Relaxed structures: Ag2HgGeSTe3

In Ag2HgGeSTe3, one S atom in 4 was replaced by Cl, As or Se. All runs used one cell of 32 atoms, in which the atoms and the lattice relaxed.

Ag2HgGeSTe3 (Cm), relaxed in r2SCAN+rVV10:
{"group": "Cm", "cell": {"a": 8.741, "b": 8.782, "c": 7.404, "beta": 125.37}, "sites": [["Ag", "4b", 0, 0.2176, 0.0036], ["Ge", "2a", 0.0349, 0, 0.4589], ["Hg", "2a", 0.0691, 0.5, 0.4916], ["S", "2a", 0.1541, 0, 0.2634], ["Te", "2a", 0.1652, 0.5, 0.1908], ["Te", "4b", 0.1223, 0.2313, 0.7242]]}

Ag2HgGeSTe3 (Cm), relaxed in HISS:
{"group": "Cm", "cell": {"a": 8.642, "b": 8.76, "c": 7.529, "beta": 124.15}, "sites": [["Ag", "4b", 0.015, 0.2209, 0.0008], ["Ge", "2a", 0.0287, 0, 0.4617], ["Hg", "2a", 0.0385, 0.5, 0.4849], ["S", "2a", 0.1427, 0, 0.2618], ["Te", "2a", 0.165, 0.5, 0.2107], ["Te", "4b", 0.1316, 0.2298, 0.7198]]}

Ag2HgGeSTe3 (Cm), relaxed in HSE06:
{"group": "Cm", "cell": {"a": 8.981, "b": 8.79, "c": 7.513, "beta": 125.42}, "sites": [["Ag", "4b", 0.0009, 0.2207, 0.9966], ["Ge", "2a", 0.0267, 0, 0.4535], ["Hg", "2a", 0.0819, 0.5, 0.5057], ["S", "2a", 0.1387, 0, 0.2592], ["Te", "2a", 0.167, 0.5, 0.2014], ["Te", "4b", 0.126, 0.2289, 0.7236]]}

Cl substituting for S in Ag2HgGeSTe3 (Cm), 1 in 4, relaxed in r2SCAN:
32
Lattice="0 9.0098 0 -8.9283 4.5049 6.0471 9.1538 -4.5049 5.9792" pbc="T T T"
Ag -0.017 1.987 0.011
Ag -0.017 7.023 0.011
Te -2.298 2.097 1.722
Te 2.178 2.399 1.667
Te 2.178 6.611 1.667
Te -2.298 6.913 1.722
Hg 1.302 0 2.855
Hg -3.041 4.505 2.944
Ge 1.909 4.505 3.231
Ge -2.728 9.01 3.284
S 0.04 4.505 4.405
S -4.615 9.01 4.482
Cl 4.81 0 4.557
Te 4.148 4.505 4.698
Te -5.09 4.505 4.856
Te -0.629 9.01 4.891
Ag 0.015 2.534 5.906
Ag 0.015 6.476 5.906
Ag -4.497 7.009 6
Ag -4.497 11.01 6
Ag 4.527 2.314 6.316
Ag 4.527 6.696 6.316
Te 2.143 2.052 7.627
Te -2.253 2.423 7.6
Te -2.253 6.587 7.6
Te 2.143 6.957 7.627
Hg 1.959 4.505 9.019
Hg -2.512 9.01 9.006
Ge -2.282 4.505 9.204
Ge 1.928 0 9.273
S 0.056 9.01 10.496
Te -0.241 4.505 10.864

Cl substituting for S in Ag2HgGeSTe3 (Cm), 1 in 4, relaxed in PBEsol:
32
Lattice="0 8.8823 0 -8.7741 4.4412 5.9921 8.9944 -4.4412 5.9228" pbc="T T T"
Te -2.279 2.067 1.646
Te 2.137 2.347 1.62
Te 2.137 6.535 1.62
Te -2.279 6.816 1.646
Hg 1.262 0 2.835
Hg -2.733 4.441 3.029
Ge 1.85 4.441 3.193
Ge -2.712 8.882 3.231
S -0.061 4.441 4.378
S -4.596 8.882 4.495
Cl 4.61 0 4.595
Te 4.092 4.441 4.66
Te -4.926 4.441 4.784
Te -0.63 8.882 4.863
Ag 8.96 -2.466 5.933
Ag -0.011 2.504 5.86
Ag 8.96 2.466 5.933
Ag -0.011 6.378 5.86
Ag -4.431 6.888 5.938
Ag -4.431 10.877 5.938
Ag 4.431 2.215 6.176
Ag 4.431 6.667 6.176
Te 2.102 2.067 7.524
Te -2.231 2.344 7.508
Te -2.231 6.538 7.508
Te 2.102 6.815 7.524
Hg 2.036 4.441 9.041
Hg -2.321 8.882 9.038
Ge 1.916 0 9.146
Ge -2.295 4.441 9.113
S 0.046 8.882 10.441
Te -0.223 4.441 10.765

Cl substituting for S in Ag2HgGeSTe3 (Cm), 1 in 4, relaxed in r2SCAN+rVV10:
32
Lattice="0 8.9658 0 -8.8175 4.4829 5.9953 9.0109 -4.4829 5.8847" pbc="T T T"
Te -2.243 2.092 1.703
Te 2.192 2.363 1.671
Te 2.192 6.603 1.671
Te -2.243 6.874 1.703
Hg 1.264 0 2.881
Hg -2.974 4.483 2.945
Ge 1.862 4.483 3.175
Ge -2.728 8.966 3.23
S -0.04 4.483 4.301
S -4.619 8.966 4.418
Cl 4.6 0 4.478
Te 4.055 4.483 4.685
Te -5.035 4.483 4.827
Te -0.677 8.966 4.886
Ag 0.027 2.541 5.81
Ag 0.027 6.425 5.81
Ag -4.42 6.985 5.915
Ag -4.42 10.947 5.915
Ag -8.785 6.447 6.009
Ag -8.785 11.485 6.009
Ag 4.487 -2.201 6.154
Ag 4.487 2.201 6.154
Te 2.125 2.053 7.52
Te -2.216 2.397 7.523
Te -2.216 6.569 7.523
Te 2.125 6.913 7.52
Hg 1.869 4.483 8.921
Hg -2.523 8.966 8.951
Ge 1.861 0 9.134
Ge -2.314 4.483 9.102
S -0.004 8.966 10.366
Te -0.29 4.483 10.78

Cl substituting for S in Ag2HgGeSTe3 (Cm), 1 in 4, relaxed in HSE06:
32
Lattice="0 8.9149 0 -8.9568 4.4574 6.2079 9.1648 -4.4574 6.1114" pbc="T T T"
Te 2.118 2.389 1.689
Te 2.118 6.525 1.689
Te -2.367 2.066 1.77
Te -2.367 6.849 1.77
Hg 1.331 0 2.903
Hg -3 4.457 3.062
Ge 1.92 4.457 3.316
Ge -2.716 8.915 3.376
Cl 4.933 0 4.499
S 0.065 4.457 4.513
S -4.596 8.915 4.606
Te 4.216 4.457 4.685
Te -5.087 4.457 4.929
Te -0.593 8.915 4.926
Ag 9.063 -2.461 6.14
Ag -0.044 2.511 6.074
Ag 9.063 2.461 6.14
Ag -0.044 6.404 6.074
Ag -4.575 6.922 6.202
Ag -4.575 10.908 6.202
Ag 4.435 2.462 6.539
Ag 4.435 6.452 6.539
Te 2.081 2.048 7.846
Te -2.29 2.385 7.783
Te -2.29 6.53 7.783
Te 2.081 6.866 7.846
Hg 2.083 4.457 9.331
Hg -2.297 8.915 9.317
Ge -2.23 4.457 9.359
Ge 1.949 0 9.486
S 0.081 8.915 10.75
Te -0.225 4.457 11.04

As substituting for S in Ag2HgGeSTe3 (Cm), 1 in 4, relaxed in r2SCAN:
32
Lattice="0 8.7919 0 -8.6906 4.396 6.2167 8.9032 -4.396 6.1385" pbc="T T T"
Te -2.28 1.998 1.745
Te 2.033 2.329 1.666
Te 2.033 6.463 1.666
Te -2.28 6.794 1.745
Hg -2.754 4.396 3.12
Ge 1.804 4.396 3.245
Hg 2.073 0 3.394
Ge -2.575 8.792 3.426
S -0.015 4.396 4.527
S -4.464 8.792 4.595
As 4.246 0 4.814
Te 3.992 4.396 4.797
Te -0.412 8.792 4.916
Te -4.885 4.396 4.965
Ag 0.083 2.467 6.115
Ag 0.083 6.325 6.115
Ag 4.454 -2.082 6.241
Ag 4.454 2.082 6.241
Ag -4.403 6.891 6.228
Ag -4.403 10.693 6.228
Te -2.191 2.414 7.812
Te -2.191 6.378 7.812
Te 2.172 2.06 7.892
Te 2.172 6.732 7.892
Hg -2.541 8.792 9.156
Hg 1.703 4.396 9.376
Ge 1.918 0 9.507
Ge -2.579 4.396 9.512
S 0.038 8.792 10.701
Te -0.467 4.396 11.131
Ag 0.136 1.92 12.297
Ag 0.136 6.872 12.297

As substituting for S in Ag2HgGeSTe3 (Cm), 1 in 4, relaxed in PBEsol:
32
Lattice="0 8.7466 0 -8.5424 4.3733 6.144 8.7536 -4.3733 6.0698" pbc="T T T"
Te 1.957 2.292 1.614
Te 1.957 6.454 1.614
Te -2.285 2.013 1.684
Te -2.285 6.734 1.684
Hg -2.464 4.373 3.185
Ge 1.782 4.373 3.187
Hg 2.068 0 3.319
Ge -2.541 8.747 3.345
S -0.044 4.373 4.531
S -4.42 8.747 4.62
Te 3.964 4.373 4.739
As 4.183 0 4.788
Te -0.385 8.747 4.841
Te -4.731 4.373 4.886
Ag 8.607 -2.44 5.997
Ag -0.001 2.432 6.035
Ag 8.607 2.44 5.997
Ag -0.001 6.314 6.035
Ag -4.376 6.807 6.145
Ag -4.376 10.686 6.145
Ag 4.299 -2.085 6.174
Ag 4.299 2.085 6.174
Te -2.189 2.369 7.704
Te -2.189 6.378 7.704
Te 2.079 2.079 7.769
Te 2.079 6.668 7.769
Hg -2.307 8.747 9.162
Ge 1.912 0 9.362
Ge -2.504 4.373 9.386
Hg 1.937 4.373 9.383
S 0.034 8.747 10.633
Te -0.374 4.373 10.974

As substituting for S in Ag2HgGeSTe3 (Cm), 1 in 4, relaxed in r2SCAN+rVV10:
32
Lattice="0 8.7345 0 -8.6077 4.3673 6.1736 8.8087 -4.3673 6.0825" pbc="T T T"
Te 2.027 2.299 1.647
Te 2.027 6.436 1.647
Te -2.223 1.989 1.742
Te -2.223 6.745 1.742
Hg -2.73 4.367 3.125
Ge 1.769 4.367 3.201
Hg 1.963 0 3.392
Ge -2.58 8.735 3.398
S -0.058 4.367 4.471
S -4.478 8.735 4.55
As 4.154 0 4.77
Te 3.938 4.367 4.764
Te -4.856 4.367 4.949
Te -0.457 8.735 4.933
Ag 0.122 2.474 6.063
Ag 0.122 6.261 6.063
Ag 4.449 -2.064 6.179
Ag 4.449 2.064 6.179
Ag -4.336 6.855 6.175
Ag -4.336 10.614 6.175
Te -2.149 2.401 7.746
Te -2.149 6.334 7.746
Te 2.179 2.066 7.829
Te 2.179 6.668 7.829
Hg -2.537 8.735 9.082
Hg 1.65 4.367 9.336
Ge 1.882 0 9.408
Ge -2.599 4.367 9.432
S -0.01 8.735 10.581
Te -0.51 4.367 11.073
Ag 0.151 1.892 12.171
Ag 0.151 6.842 12.171

As substituting for S in Ag2HgGeSTe3 (Cm), 1 in 4, relaxed in HSE06:
32
Lattice="0 8.7629 0 -8.6204 4.3814 6.3147 8.8439 -4.3814 6.2528" pbc="T T T"
Te 1.984 2.328 1.719
Te 1.984 6.435 1.719
Te -2.32 1.988 1.776
Te -2.32 6.775 1.776
Hg -2.638 4.381 3.187
Ge 1.824 4.381 3.307
Hg 2.097 0 3.405
Ge -2.533 8.763 3.459
S 0.022 4.381 4.61
S -4.4 8.763 4.679
Te 4.013 4.381 4.833
As 4.243 0 4.861
Te -0.386 8.763 4.938
Te -4.81 4.381 4.992
Ag 8.704 -2.446 6.22
Ag 0.01 2.445 6.225
Ag 8.704 2.446 6.22
Ag 0.01 6.318 6.225
Ag -4.417 6.846 6.34
Ag -4.417 10.679 6.34
Ag 4.351 -2.076 6.356
Ag 4.351 2.076 6.356
Te 2.108 2.04 8.038
Te -2.205 2.4 7.972
Te -2.205 6.363 7.972
Te 2.108 6.723 8.038
Hg -2.346 8.763 9.376
Hg 1.881 4.381 9.569
Ge 1.944 0 9.662
Ge -2.489 4.381 9.671
S 0.088 8.763 10.905
Te -0.373 4.381 11.251

Se substituting for S in Ag2HgGeSTe3 (Cm), 1 in 4, relaxed in r2SCAN:
32
Lattice="0 8.8336 0 -8.7965 4.4168 6.1152 9.0367 -4.4168 6.0728" pbc="T T T"
Te 2.137 2.391 1.637
Te 2.137 6.443 1.637
Te -2.276 2.031 1.714
Te -2.276 6.802 1.714
Hg 1.691 0 3.065
Hg -2.883 4.417 3.054
Ge 1.835 4.417 3.285
Ge -2.601 8.834 3.35
S -0.022 4.417 4.489
S -4.482 8.834 4.512
Se 4.307 0 4.552
Te -4.98 4.417 4.924
Te 3.969 4.417 4.857
Te -0.46 8.834 4.903
Ag 0.137 2.486 6.068
Ag 0.137 6.348 6.068
Ag -4.349 6.905 6.102
Ag -4.349 10.762 6.102
Ag 4.574 -2.026 6.182
Ag 4.574 2.026 6.182
Te -2.175 2.386 7.738
Te -2.175 6.448 7.738
Te 2.25 2.046 7.792
Te 2.25 6.787 7.792
Hg -2.725 8.834 9.11
Hg 1.68 4.417 9.164
Ge 1.936 0 9.416
Ge -2.513 4.417 9.37
S 0.056 8.834 10.589
Te -0.438 4.417 11.006
Ag 0.226 1.935 12.161
Ag 0.226 6.899 12.161

Se substituting for S in Ag2HgGeSTe3 (Cm), 1 in 4, relaxed in PBEsol:
32
Lattice="0 8.8085 0 -8.5918 4.4043 6.0744 8.8062 -4.4043 6.0032" pbc="T T T"
Te 2.033 2.348 1.595
Te 2.033 6.461 1.595
Te -2.268 2.045 1.665
Te -2.268 6.763 1.665
Hg 1.79 0 3.129
Hg -2.553 4.404 3.151
Ge 1.783 4.404 3.206
Ge -2.571 8.808 3.278
S -0.076 4.404 4.491
S -4.446 8.809 4.546
Se 4.198 0 4.564
Te 3.919 4.404 4.781
Te -4.804 4.404 4.862
Te -0.45 8.809 4.853
Ag 8.714 -2.455 5.953
Ag 0.034 2.462 5.986
Ag 8.714 2.455 5.953
Ag 0.034 6.347 5.986
Ag -4.334 6.853 6.039
Ag -4.334 10.764 6.039
Ag 4.369 -2.051 6.102
Ag 4.369 2.051 6.102
Te -2.177 2.35 7.64
Te -2.177 6.458 7.64
Te 2.127 2.069 7.678
Te 2.127 6.739 7.678
Ge -2.437 4.404 9.248
Hg 1.923 4.404 9.222
Hg -2.414 8.808 9.158
Ge 1.885 0 9.274
S 0.006 8.809 10.539
Te -0.362 4.404 10.886

Se substituting for S in Ag2HgGeSTe3 (Cm), 1 in 4, relaxed in r2SCAN+rVV10:
32
Lattice="0 8.79 0 -8.6705 4.395 6.0901 8.8859 -4.395 6.0173" pbc="T T T"
Te 2.118 2.365 1.627
Te 2.118 6.425 1.627
Te -2.218 2.028 1.716
Te -2.218 6.762 1.716
Hg 1.618 0 3.067
Hg -2.82 4.395 3.082
Ge 1.773 4.395 3.24
Ge -2.602 8.79 3.32
S -0.091 4.395 4.44
Se 4.192 0 4.506
S -4.491 8.79 4.478
Te 3.879 4.395 4.838
Te -4.928 4.395 4.922
Te -0.499 8.79 4.909
Ag 0.149 2.489 6.01
Ag 0.149 6.301 6.01
Ag 4.524 -2.006 6.112
Ag 4.524 2.006 6.112
Ag -4.27 6.879 6.053
Ag -4.27 10.701 6.053
Te 2.227 2.047 7.736
Te -2.132 2.366 7.696
Te -2.132 6.424 7.696
Te 2.227 6.743 7.736
Hg -2.684 8.79 9.091
Hg 1.673 4.395 9.153
Ge 1.87 0 9.327
Ge -2.504 4.395 9.301
S -0.018 8.79 10.493
Te -0.458 4.395 10.961
Ag 0.221 1.911 12.055
Ag 0.221 6.879 12.055

Se substituting for S in Ag2HgGeSTe3 (Cm), 1 in 4, relaxed in HISS:
32
Lattice="0 8.7726 0 -8.5553 4.3863 6.283 8.7783 -4.3863 6.2242" pbc="T T T"
Te 1.99 2.368 1.723
Te 1.99 6.404 1.723
Te -2.307 2.008 1.783
Te -2.307 6.764 1.783
Hg 1.853 0 3.219
Hg -2.529 4.386 3.22
Ge 1.819 4.386 3.331
Ge -2.508 8.773 3.398
S 0.003 4.386 4.596
S -4.342 8.773 4.641
Se 4.266 0 4.671
Te -4.765 4.386 4.948
Te 3.926 4.386 4.869
Te -0.409 8.773 4.93
Ag 8.635 -2.448 6.202
Ag 8.635 2.448 6.202
Ag -0.01 2.453 6.218
Ag -0.01 6.32 6.218
Ag 4.303 -2.044 6.328
Ag 4.303 2.044 6.328
Ag -4.365 6.832 6.27
Ag -4.365 10.713 6.27
Te 2.089 2.026 8.02
Te -2.201 2.37 7.98
Te -2.201 6.403 7.98
Te 2.089 6.747 8.02
Hg -2.373 8.773 9.449
Hg 1.955 4.386 9.501
Ge 1.924 0 9.619
Ge -2.37 4.386 9.586
S 0.089 8.773 10.862
Te -0.319 4.386 11.184

Se substituting for S in Ag2HgGeSTe3 (Cm), 1 in 4, relaxed in HSE06:
32
Lattice="0 8.8117 0 -8.8064 4.4058 6.18 9.0616 -4.4058 6.1583" pbc="T T T"
Te -2.313 2.017 1.737
Te 2.119 2.392 1.673
Te 2.119 6.42 1.673
Te -2.313 6.795 1.737
Hg 1.814 0 3.122
Hg -2.859 4.406 3.07
Ge 1.877 4.406 3.326
Ge -2.56 8.812 3.389
Se 4.363 0 4.624
S 0.043 4.406 4.552
S -4.419 8.812 4.569
Te -4.96 4.406 4.929
Te 4.017 4.406 4.865
Te -0.404 8.812 4.896
Ag 0.096 2.459 6.149
Ag 0.096 6.353 6.149
Ag 9.007 -2.463 6.159
Ag 9.007 2.463 6.159
Ag -4.396 6.878 6.184
Ag -4.396 10.746 6.184
Ag 4.535 -2.046 6.283
Ag 4.535 2.046 6.283
Te -2.203 2.389 7.838
Te -2.203 6.422 7.838
Te 2.224 2.03 7.903
Te 2.224 6.782 7.903
Hg -2.672 8.812 9.208
Hg 1.693 4.406 9.254
Ge 1.974 0 9.542
Ge -2.486 4.406 9.48
S 0.116 8.812 10.734
Te -0.414 4.406 11.097
